Relaxed structures: Ta2VO6

In Ta2VO6, one Ta atom in 8 was replaced by Ag or Pb. All runs used one cell of 36 atoms, in which the atoms and the lattice relaxed.

Ag substituting for Ta in Ta2VO6 (P42/mnm), 1 in 8, spin-polarized, not the ground state, relaxed in PBEsol (VASP):
36
Lattice="-4.7275 4.7275 0 -4.7427 -4.7427 0 4.7351 0.0076 9.1053" pbc="T T T"
V 0 0 0.061
O -1.018 1.018 1.199
O -3.71 3.71 1.199
O -3.796 -0.946 1.527
O -5.674 0.931 1.527
Ta -2.364 2.364 1.523
Ta -2.371 -2.371 1.635
O -6.163 -1.435 3.014
Ta -4.735 -0.008 2.989
O -3.307 1.42 3.014
O -3.251 -3.251 3.06
O -1.491 -1.491 3.06
Ag 0 0 3.05
V -2.371 -2.371 4.531
O -3.821 -0.922 4.547
O -5.649 0.907 4.547
V -2.364 2.364 4.597
O 1.066 -1.066 4.838
O -1.066 1.066 4.838
Ta 0 0 6.003
O -1.433 -1.433 6.081
Ta -4.735 -0.008 6.089
O -3.328 1.4 6.142
O 1.433 1.433 6.081
O -1.4 3.328 6.142
O -0.946 -3.797 7.543
O -3.797 -0.946 7.543
Ta -2.371 -2.371 7.564
O 0.939 -0.939 7.596
O -0.939 0.939 7.596
Ta -2.364 2.364 7.62
O -1.427 -1.427 9.027
O 1.427 1.427 9.027
V 0 0 9.09
O -3.289 1.439 9.103
O -1.439 3.289 9.103

Pb substituting for Ta in Ta2VO6 (P42/mnm), 1 in 8, spin-polarized, not the ground state, relaxed in PBEsol (VASP):
36
Lattice="-4.7345 4.7345 0 -4.7978 -4.7978 0 4.7661 0.0316 9.2032" pbc="T T T"
V -4.766 -0.032 0.017
O -1.02 1.02 1.147
O -3.715 3.715 1.147
Ta -2.367 2.367 1.502
Ta -2.399 -2.399 1.577
O -3.83 -0.968 1.556
O -5.703 0.905 1.556
O -6.214 -1.48 3.02
Ta -4.766 -0.032 3.022
Pb 0 0 3.039
O -3.318 1.416 3.02
O -3.224 -3.224 3.084
O -1.574 -1.574 3.084
V -2.399 -2.399 4.632
O -3.854 -0.944 4.587
O -5.678 0.881 4.587
V -2.367 2.367 4.667
O 1.028 -1.028 4.965
O -1.028 1.028 4.965
Ta -4.766 -0.032 6.131
O -1.441 -1.441 6.185
Ta 0 0 6.2
O -3.346 1.388 6.223
O 1.441 1.441 6.185
O -1.388 3.346 6.223
O -0.978 -3.82 7.574
Ta -2.399 -2.399 7.645
O -3.82 -0.978 7.574
Ta -2.367 2.367 7.668
O 0.953 -0.953 7.757
O -0.953 0.953 7.757
O -1.448 -1.448 9.122
V -4.766 -0.032 9.136
O 1.448 1.448 9.122
O -3.298 1.437 9.195
O -1.437 3.298 9.195
